Tetragonal Y3Pt2Ga from first principles

Y3Pt2Ga was built from Y3Au2Ga (P4/mmm) by replacing Au by Pt.

Our DFT code relaxed the cell in r2SCAN, with our DFT code's soft PAW datasets, plane waves to 500 eV, Gaussian smearing of 0.1 eV. A copy was also relaxed with the hybrid HSE06 (our DFT code), PBEsol (our DFT code) and the machine-learned potential PET-OMat-S.

Computing times, on virtual CPUs of a shared AMD EPYC server
Method | k-points | One run
r2SCAN (our DFT code) | 10×10×3 | 32 s on 1 CPU
PBEsol (our DFT code) | 10×10×3 | 25 s on 1 CPU
r2SCAN+D3(BJ) (our DFT code) | 10×10×3 | 25 s on 1 CPU
mBEEF (VASP) | 10×10×3 | not given
HSE06 (our DFT code) | 8×8×3 | 33 s on 4 CPUs
HSE12s (our DFT code) | 8×8×3 | 39 s on 4 CPUs
PET-OMat-S | n/a | under 1 s on 1 CPU
One run is the wall time to compute the 6-atom cell from scratch, at fixed geometry with those k-points, plus any analysis of its bands, orbitals and charges, which differs between methods.

HSE06 tends to make a metal's bands too wide and its moments too large, so a GGA is often nearer to measurement. The density of states is a broadened average over interpolated bands, and can be 20% or more from the value at the Fermi level itself.

Property | Method and value
Formation energy (eV/atom) | r2SCAN gives −1.086, HSE06 gives −1.119, PBEsol gives −0.984, PET-OMat-S gives −1.008
Volume per atom (Å³) | r2SCAN gives 21.79, HSE06 gives 21.89, PBEsol gives 21.13, PET-OMat-S gives 21.96
Bulk modulus (GPa) | HSE06 gives 94, PBEsol gives 96, PET-OMat-S gives 88
Density of states at E_F (states/eV per atom) | r2SCAN gives 0.54, HSE06 gives 0.44, PBEsol gives 0.62
Shear modulus (GPa) | HSE06 gives 40, PBEsol gives 38, PET-OMat-S gives 33
Debye temperature from elasticity (K) | HSE06 gives 249, PBEsol gives 240, PET-OMat-S gives 228
Highest phonon at Γ (cm⁻¹) | r2SCAN gives 193, HSE06 gives 199, PBEsol gives 193, PET-OMat-S gives 183

It has no band gap in r2SCAN. It has none in HSE06 or HSE12s either.

At 0 K, r2SCAN finds no imaginary vibration at the zone centre.

Tetragonal, P4/mmm (No. 123), with a = 3.485 Å, c = 10.769 Å
Ga 1d (1/2, 1/2, 1/2)
Y 1a (0, 0, 0), 2g (0, 0, 0.3232)
Pt 2h (1/2, 1/2, 0.1670)